Relaxed structures: In2O3

Films of In2O3 with (11-20) faces were cut to different thicknesses. Each has the bulk's composition, and bare surfaces. The in-plane lattice was held at the bulk's, and all atoms relaxed.

In2O3 (R-3), relaxed in HSE06:
{"group": "R-3", "cell": {"a": 5.536, "c": 15.161}, "sites": [["In", "3a", 0, 0, 0], ["In", "3b", 0, 0, 0.5], ["In", "6c", 0, 0, 0.2013], ["O", "18f", 0.0172, 0.71, 0.0938]]}

In2O3 (R-3), relaxed in r2SCAN+D3(BJ)-ATM:
{"group": "R-3", "cell": {"a": 5.542, "c": 15.072}, "sites": [["In", "3a", 0, 0, 0], ["In", "3b", 0, 0, 0.5], ["In", "6c", 0, 0, 0.2025], ["O", "18f", 0.0184, 0.3081, 0.0933]]}

The (11-20) surface of In2O3 (R-3), 5.5 Å film, relaxed in HSE06:
20
Lattice="8.1484 -0.007 0 -0.6219 5.9469 0 0 0 18.0109" pbc="T T F"
O 7.572 0.931 6.818
O 1.831 3.255 6.92
O 4.017 4.923 6.887
In -0.05 2.69 7.633
In 1.968 5.251 7.556
In 5.813 0.446 7.661
In 3.774 3.061 7.867
O 5.822 2.675 8.219
O 3.482 1.023 8.307
O 0.188 4.672 8.546
O 2.953 4.245 9.465
O 0.282 1.947 9.704
O 6.09 0.288 9.792
In 7.516 5.849 10.144
In 3.814 0.28 10.378
In 6.099 2.517 10.35
In 1.174 3.666 10.455
O 7.273 3.987 11.124
O 1.31 5.661 11.09
O 4.339 2.032 11.192

The (11-20) surface of In2O3 (R-3), 5.5 Å film, relaxed in PBEsol:
20
Lattice="8.1626 0 0 -0.6179 5.9543 0 0 0 18.0109" pbc="T T F"
O 7.623 0.872 6.867
O 1.836 3.248 6.898
O 4.025 4.925 6.85
In -0.042 2.669 7.636
In 1.965 5.256 7.553
In 5.811 0.441 7.673
In 3.792 3.073 7.864
O 5.858 2.681 8.188
O 3.508 1.029 8.286
O 0.189 4.658 8.558
O 2.966 4.274 9.453
O 0.264 1.948 9.724
O 6.077 0.296 9.823
In 7.525 5.858 10.147
In 6.124 2.536 10.338
In 3.814 0.308 10.375
In 1.189 3.676 10.458
O 4.312 2.105 11.144
O 1.319 5.683 11.113
O 7.292 4.007 11.161

The (11-20) surface of In2O3 (R-3), 5.5 Å film, relaxed in r2SCAN:
20
Lattice="8.156 0.0113 0 -0.6092 5.9447 0 0 0 18.0109" pbc="T T F"
O 7.635 0.882 6.878
O 1.831 3.258 6.898
O 4.028 4.929 6.858
In 1.958 5.263 7.544
In -0.043 2.677 7.639
In 5.822 0.44 7.667
In 3.787 3.071 7.85
O 5.853 2.683 8.191
O 3.49 1.036 8.291
O 0.198 4.653 8.573
O 2.967 4.27 9.438
O 0.283 1.942 9.72
O 6.076 0.306 9.82
In 7.533 5.863 10.161
In 6.107 2.549 10.344
In 3.816 0.301 10.372
In 1.206 3.659 10.467
O 4.294 2.108 11.133
O 1.333 5.665 11.113
O 7.292 4.005 11.153

The (11-20) surface of In2O3 (R-3), 5.5 Å film, relaxed in r2SCAN+D3(BJ)-ATM:
20
Lattice="8.1361 0.021 0 -0.6006 5.9261 0 0 0 18.0109" pbc="T T F"
O 7.646 0.868 6.896
O 1.827 3.265 6.88
O 4.025 4.932 6.852
In 1.944 5.264 7.54
In -0.03 2.663 7.645
In 5.822 0.44 7.671
In 3.779 3.073 7.835
O 5.846 2.676 8.182
O 3.463 1.048 8.292
O 0.201 4.63 8.587
O 2.966 4.27 9.424
O 0.304 1.925 9.719
O 6.058 0.318 9.829
In 7.524 5.848 10.176
In 6.082 2.555 10.34
In 3.798 0.31 10.366
In 1.224 3.636 10.471
O 4.258 2.127 11.114
O 1.341 5.634 11.131
O 7.279 3.988 11.159

The (11-20) surface of In2O3 (R-3), 8.3 Å film, relaxed in HSE06:
30
Lattice="8.1484 -0.007 0 -0.6219 5.9469 0 0 0 20.7854" pbc="T T F"
O 7.509 1.01 6.636
O 1.811 3.25 6.935
O 4.007 4.847 6.894
In 5.871 0.361 7.57
In -0.083 2.709 7.582
In 1.972 5.215 7.648
In 3.784 2.974 7.837
O 5.845 2.661 8.245
O 3.561 0.955 8.379
O 0.209 4.704 8.694
O 2.978 4.093 9.473
O 0.259 1.954 9.57
O 6.116 0.161 9.666
In 6.302 2.366 10.294
In 0 0 10.393
In 4.074 -0.003 10.393
In 1.224 3.573 10.492
O 1.41 5.779 11.119
O 7.268 3.986 11.215
O 4.549 1.846 11.313
O 7.318 1.236 12.091
O 3.966 4.985 12.406
O 1.681 3.279 12.54
In 3.742 2.966 12.949
In 5.554 0.725 13.137
In 7.609 3.231 13.203
In 1.656 5.579 13.215
O 3.519 1.093 13.891
O 5.715 2.69 13.85
O 0.018 4.93 14.149

The (11-20) surface of In2O3 (R-3), 8.3 Å film, relaxed in PBEsol:
30
Lattice="8.1626 0 0 -0.6179 5.9543 0 0 0 20.7854" pbc="T T F"
O 7.535 0.992 6.633
O 1.82 3.249 6.904
O 4.013 4.858 6.856
In 5.866 0.375 7.57
In -0.078 2.704 7.576
In 1.976 5.223 7.645
In 3.797 2.985 7.82
O 5.868 2.671 8.225
O 3.592 0.959 8.371
O 0.206 4.701 8.691
O 2.996 4.098 9.468
O 0.267 1.951 9.569
O 6.125 0.164 9.675
In 6.31 2.379 10.29
In 0 0 10.393
In 4.081 0 10.393
In 1.235 3.575 10.495
O 1.419 5.79 11.111
O 7.278 4.003 11.216
O 4.549 1.857 11.317
O 7.339 1.253 12.095
O 3.952 4.995 12.414
O 1.677 3.283 12.56
In 3.747 2.969 12.965
In 5.569 0.732 13.141
In 7.623 3.25 13.209
In 1.678 5.58 13.216
O 3.532 1.097 13.93
O 5.725 2.706 13.881
O 0.009 4.962 14.153

The (11-20) surface of In2O3 (R-3), 8.3 Å film, relaxed in r2SCAN:
30
Lattice="8.156 0.0113 0 -0.6092 5.9447 0 0 0 20.7854" pbc="T T F"
O 7.576 0.985 6.655
O 1.822 3.263 6.911
O 4.019 4.868 6.878
In 5.895 0.368 7.564
In -0.071 2.71 7.577
In 1.97 5.237 7.64
In 3.793 2.985 7.818
O 5.866 2.665 8.215
O 3.556 0.973 8.392
O 0.212 4.696 8.698
O 2.995 4.095 9.468
O 0.268 1.952 9.568
O 6.122 0.173 9.669
In 6.304 2.39 10.288
In 0 0 10.393
In 4.078 0.006 10.393
In 1.243 3.566 10.498
O 1.425 5.783 11.117
O 7.279 4.004 11.217
O 4.551 1.861 11.318
O 7.335 1.26 12.088
O 3.991 4.983 12.393
O 1.681 3.291 12.57
In 3.754 2.971 12.967
In 5.576 0.719 13.146
In 7.618 3.246 13.208
In 1.652 5.588 13.221
O 3.528 1.088 13.908
O 5.725 2.693 13.875
O -0.029 4.971 14.13

The (11-20) surface of In2O3 (R-3), 8.3 Å film, relaxed in r2SCAN+D3(BJ)-ATM:
30
Lattice="8.1361 0.021 0 -0.6006 5.9261 0 0 0 20.7854" pbc="T T F"
O 7.603 0.971 6.672
O 1.824 3.273 6.898
O 4.018 4.874 6.885
In 5.908 0.368 7.564
In -0.056 2.704 7.58
In 1.961 5.241 7.643
In 3.785 2.985 7.816
O 5.859 2.653 8.2
O 3.523 0.986 8.413
O 0.211 4.678 8.703
O 2.993 4.084 9.469
O 0.274 1.947 9.569
O 6.108 0.18 9.667
In 6.287 2.395 10.281
In 0 0 10.393
In 4.068 0.01 10.393
In 1.249 3.552 10.505
O 1.428 5.767 11.118
O 7.262 4 11.217
O 4.542 1.863 11.316
O 7.324 1.269 12.083
O 4.013 4.961 12.373
O 1.677 3.294 12.586
In 3.751 2.962 12.97
In 5.574 0.706 13.142
In 7.591 3.243 13.206
In 1.627 5.579 13.221
O 3.518 1.073 13.9
O 5.711 2.674 13.887
O -0.068 4.976 14.113

The (11-20) surface of In2O3 (R-3), 11.1 Å film, relaxed in HSE06:
40
Lattice="8.1484 -0.007 0 -0.6219 5.9469 0 0 0 23.56" pbc="T T F"
O 7.49 1.02 6.617
O 1.811 3.247 6.942
O 4.009 4.861 6.873
In 5.87 0.365 7.574
In -0.085 2.694 7.59
In 1.982 5.216 7.654
In 3.798 2.985 7.82
O 5.844 2.662 8.276
O 3.559 0.968 8.391
O 0.207 4.684 8.698
O 2.993 4.123 9.433
O 0.251 1.909 9.569
O 6.124 0.164 9.667
In 6.285 2.351 10.333
In 4.088 0.035 10.396
In 1.257 3.535 10.425
In 7.528 5.883 10.405
O 1.42 5.747 11.122
O 7.321 3.916 11.266
O 4.583 1.843 11.457
O 7.328 1.12 12.102
O 3.968 4.994 12.294
O 1.721 3.17 12.438
In 1.884 5.381 13.135
In 5.627 0.612 13.227
In 7.824 2.928 13.164
In 3.761 3.027 13.155
O 5.788 2.799 13.893
O 3.512 1.061 13.991
O 0.149 4.794 14.127
O 2.934 4.232 14.862
O 0.204 2.002 15.169
O 6.067 0.301 15.284
In 7.491 5.925 15.74
In 1.16 3.701 15.906
In 3.848 0.276 15.97
In 6.042 2.598 15.986
O 1.331 5.669 16.618
O 7.281 4.049 16.687
O 4.421 1.943 16.943

The (11-20) surface of In2O3 (R-3), 11.1 Å film, relaxed in PBEsol:
40
Lattice="8.1626 0 0 -0.6179 5.9543 0 0 0 23.56" pbc="T T F"
O 7.509 1.009 6.604
O 4.011 4.875 6.829
O 1.817 3.249 6.91
In 5.861 0.384 7.569
In -0.082 2.692 7.581
In 1.983 5.227 7.646
In 3.812 3.002 7.801
O 5.866 2.678 8.257
O 3.589 0.977 8.377
O 0.204 4.684 8.689
O 3.01 4.135 9.425
O 0.259 1.905 9.563
O 6.132 0.168 9.668
In 6.297 2.361 10.329
In 4.093 0.045 10.396
In 1.269 3.538 10.423
In 7.543 5.894 10.398
O 1.426 5.759 11.113
O 7.338 3.929 11.269
O 4.586 1.856 11.46
O 7.348 1.121 12.1
O 3.979 5.002 12.291
O 1.728 3.172 12.447
In 1.886 5.394 13.137
In 5.638 0.616 13.231
In 7.842 2.932 13.164
In 3.774 3.038 13.162
O 5.803 2.809 13.892
O 3.514 1.072 13.997
O 0.144 4.797 14.135
O 2.951 4.247 14.871
O 0.183 2 15.182
O 6.069 0.299 15.303
In 7.505 5.93 15.758
In 1.171 3.704 15.914
In 3.855 0.285 15.979
In 6.074 2.594 15.991
O 7.306 4.057 16.731
O 1.338 5.682 16.65
O 4.426 1.968 16.956

The (11-20) surface of In2O3 (R-3), 11.1 Å film, relaxed in r2SCAN:
40
Lattice="8.156 0.0113 0 -0.6092 5.9447 0 0 0 23.56" pbc="T T F"
O 7.548 0.996 6.627
O 4.017 4.882 6.849
O 1.818 3.258 6.917
In 5.889 0.371 7.567
In -0.078 2.693 7.581
In 1.978 5.236 7.642
In 3.808 2.997 7.795
O 5.865 2.669 8.246
O 3.553 0.987 8.397
O 0.209 4.676 8.698
O 3.011 4.13 9.42
O 0.255 1.903 9.564
O 6.126 0.174 9.668
In 6.292 2.372 10.327
In 4.086 0.05 10.392
In 1.278 3.526 10.422
In 7.545 5.895 10.405
O 1.432 5.753 11.117
O 7.336 3.93 11.272
O 4.586 1.862 11.455
O 7.343 1.127 12.105
O 3.984 5.004 12.288
O 1.732 3.17 12.443
In 1.886 5.397 13.138
In 5.638 0.618 13.233
In 7.843 2.939 13.168
In 3.776 3.039 13.155
O 5.803 2.815 13.892
O 3.519 1.075 13.996
O 0.153 4.792 14.14
O 2.955 4.247 14.862
O 0.22 1.991 15.163
O 6.065 0.321 15.314
In 7.512 5.937 15.765
In 1.186 3.687 15.918
In 3.851 0.285 15.979
In 6.04 2.618 15.993
O 1.346 5.665 16.643
O 7.303 4.052 16.711
O 4.382 1.993 16.933

The (11-20) surface of In2O3 (R-3), 11.1 Å film, relaxed in r2SCAN+D3(BJ)-ATM:
40
Lattice="8.1361 0.021 0 -0.6006 5.9261 0 0 0 23.56" pbc="T T F"
O 7.616 0.965 6.658
O 1.827 3.284 6.899
O 4.023 4.903 6.868
In 5.929 0.369 7.569
In -0.046 2.684 7.587
In 1.966 5.25 7.652
In 3.802 3.004 7.795
O 5.859 2.639 8.219
O 3.489 1.016 8.432
O 0.207 4.648 8.71
O 3.011 4.128 9.422
O 0.256 1.891 9.571
O 6.111 0.178 9.671
In 6.28 2.374 10.32
In 4.069 0.067 10.388
In 1.287 3.51 10.424
In 7.53 5.878 10.419
O 1.431 5.74 11.12
O 7.32 3.919 11.28
O 4.577 1.875 11.446
O 7.326 1.12 12.114
O 3.984 5.001 12.28
O 1.737 3.16 12.44
In 3.774 3.042 13.14
In 1.88 5.39 13.136
In 5.624 0.621 13.24
In 7.835 2.927 13.172
O 5.793 2.817 13.889
O 3.511 1.082 13.989
O 0.156 4.772 14.138
O 2.96 4.252 14.85
O 0.278 1.957 15.128
O 6.045 0.356 15.341
In 7.501 5.917 15.765
In 1.201 3.649 15.908
In 3.814 0.289 15.973
In 5.975 2.625 15.991
O 7.281 4.018 16.692
O 1.34 5.616 16.661
O 4.288 2.029 16.902
